Relaxed structures: HfZrN2

In HfZrN2, every Zr atom was replaced by Ti or Ta. Each began in the structure of HfZrN2, and the atoms and the lattice relaxed within its symmetry.

HfZrN2 (R3m), relaxed in r2SCAN (VASP):
{"group": "R3m", "cell": {"a": 3.479, "c": 17.065}, "sites": [["Hf", "3a", 0, 0, 0.5003], ["N", "3a", 0, 0, 0.3777], ["N", "3a", 0, 0, 0.8724], ["Zr", "3a", 0, 0, 0.9996]]}

HfZrN2 (R3m), relaxed in PBE (SIESTA):
{"group": "R3m", "cell": {"a": 3.497, "c": 17.14}, "sites": [["Hf", "3a", 0, 0, 0.5001], ["N", "3a", 0, 0, 0.3771], ["N", "3a", 0, 0, 0.873], ["Zr", "3a", 0, 0, 0.9999]]}

HfTaN2 (R3m), unstable to distortion according to a learned potential, relaxed in PBEsol (VASP):
{"group": "R3m", "cell": {"a": 3.388, "c": 16.547}, "sites": [["Hf", "3a", 0, 0, 0.4997], ["N", "3a", 0, 0, 0.3716], ["N", "3a", 0, 0, 0.8783], ["Ta", "3a", 0, 0, 0.0005]]}

HfTaN2 (R3m), unstable to distortion according to a learned potential, relaxed in PBE (SIESTA):
{"group": "R3m", "cell": {"a": 3.423, "c": 16.703}, "sites": [["Hf", "3a", 0, 0, 0.5007], ["N", "3a", 0, 0, 0.1209], ["N", "3a", 0, 0, 0.6294], ["Ta", "3a", 0, 0, 0.999]]}

HfTaN2 (R3m), held on the lattice of HfZrN2, relaxed in PBEsol (VASP):
{"group": "R3m", "cell": {"a": 3.459, "c": 16.967}, "sites": [["Hf", "3a", 0, 0, 0.5006], ["N", "3a", 0, 0, 0.1209], ["N", "3a", 0, 0, 0.6289], ["Ta", "3a", 0, 0, 0.9996]]}

HfTaN2 (R3m), held on the lattice of HfZrN2, relaxed in PBE (SIESTA):
{"group": "R3m", "cell": {"a": 3.497, "c": 17.14}, "sites": [["Hf", "3a", 0, 0, 0.5011], ["N", "3a", 0, 0, 0.1198], ["N", "3a", 0, 0, 0.6301], ["Ta", "3a", 0, 0, 0.999]]}
